Relaxed structures: HfZrZn4

The outermost plane of Zn on both faces of a (100) film of HfZrZn4 was replaced by Li, Cd or Hg. The film has 24 atoms in its cell. They relaxed, at the in-plane lattice that an earlier step gave it.

A (100) film of HfZrZn4, about 8 Å thick ({11-20} on the underlying hexagonal axes), relaxed in PBEsol:
24
Lattice="7.3695 0 0 0 6.2757 0 0 0 19.3815" pbc="T T F"
Zn 1.28 1.584 6.377
Zn 6.09 1.584 6.377
Zn 1.28 4.692 6.377
Zn 6.09 4.692 6.377
Zr 3.685 0 6.538
Hf 3.685 3.138 6.697
Hf 0 0 8.521
Zr 0 3.138 8.503
Zn 2.457 1.46 8.66
Zn 4.912 1.46 8.66
Zn 2.457 4.815 8.66
Zn 4.912 4.815 8.66
Zn 1.228 1.678 10.721
Zn 6.142 1.678 10.721
Zn 1.228 4.598 10.721
Zn 6.142 4.598 10.721
Zr 3.685 0 10.879
Hf 3.685 3.138 10.861
Hf 0 0 12.684
Zr 0 3.138 12.843
Zn 2.405 1.554 13.005
Zn 4.965 1.554 13.005
Zn 2.405 4.722 13.005
Zn 4.965 4.722 13.005

A (100) film of HfZrZn4, about 8 Å thick ({11-20} on the underlying hexagonal axes), with Li for the outermost Zn, relaxed in PBEsol:
24
Lattice="7.3695 0 0 0 6.2757 0 0 0 19.6407" pbc="T T F"
Li 1.271 1.621 6.203
Li 6.098 1.621 6.203
Li 1.271 4.654 6.203
Li 6.098 4.654 6.203
Zr 3.685 0 6.752
Hf 3.685 3.138 7.163
Zn 2.346 1.363 8.695
Zn 5.024 1.363 8.695
Zn 2.346 4.913 8.695
Zn 5.024 4.913 8.695
Zr 0 3.138 8.809
Hf 0 0 9.07
Hf 3.685 3.138 10.571
Zr 3.685 0 10.831
Zn 1.339 1.775 10.945
Zn 6.03 1.775 10.945
Zn 1.339 4.501 10.945
Zn 6.03 4.501 10.945
Hf 0 0 12.477
Zr 0 3.138 12.888
Li 2.414 1.516 13.437
Li 4.956 1.516 13.437
Li 2.414 4.759 13.437
Li 4.956 4.759 13.437

A (100) film of HfZrZn4, about 8 Å thick ({11-20} on the underlying hexagonal axes), with Cd for the outermost Zn, relaxed in PBEsol:
24
Lattice="7.3695 0 0 0 6.2757 0 0 0 19.6407" pbc="T T F"
Cd 1.355 1.581 6.056
Cd 6.015 1.581 6.056
Cd 1.355 4.694 6.056
Cd 6.015 4.694 6.056
Zr 3.685 0 6.801
Hf 3.685 3.138 6.891
Zr 0 3.138 8.704
Hf 0 0 8.791
Zn 2.426 1.504 8.766
Zn 4.944 1.504 8.766
Zn 2.426 4.772 8.766
Zn 4.944 4.772 8.766
Hf 3.685 3.138 10.849
Zr 3.685 0 10.937
Zn 1.259 1.634 10.875
Zn 6.11 1.634 10.875
Zn 1.259 4.641 10.875
Zn 6.11 4.641 10.875
Hf 0 0 12.749
Zr 0 3.138 12.84
Cd 2.33 1.556 13.585
Cd 5.039 1.556 13.585
Cd 2.33 4.719 13.585
Cd 5.039 4.719 13.585

A (100) film of HfZrZn4, about 8 Å thick ({11-20} on the underlying hexagonal axes), with Hg for the outermost Zn, relaxed in PBEsol:
24
Lattice="7.3695 0 0 0 6.2757 0 0 0 19.6407" pbc="T T F"
Hg 1.38 1.577 6.065
Hg 5.989 1.577 6.065
Hg 1.38 4.698 6.065
Hg 5.989 4.698 6.065
Zr 3.685 0 6.793
Hf 3.685 3.138 6.824
Hf 0 0 8.729
Zr 0 3.138 8.681
Zn 2.447 1.551 8.785
Zn 4.923 1.551 8.785
Zn 2.447 4.724 8.785
Zn 4.923 4.724 8.785
Zn 1.238 1.586 10.856
Zn 6.131 1.586 10.856
Hf 3.685 3.138 10.912
Zn 1.238 4.689 10.856
Zn 6.131 4.689 10.856
Zr 3.685 0 10.959
Hf 0 0 12.817
Zr 0 3.138 12.848
Hg 2.305 1.561 13.576
Hg 5.065 1.561 13.576
Hg 2.305 4.715 13.576
Hg 5.065 4.715 13.576
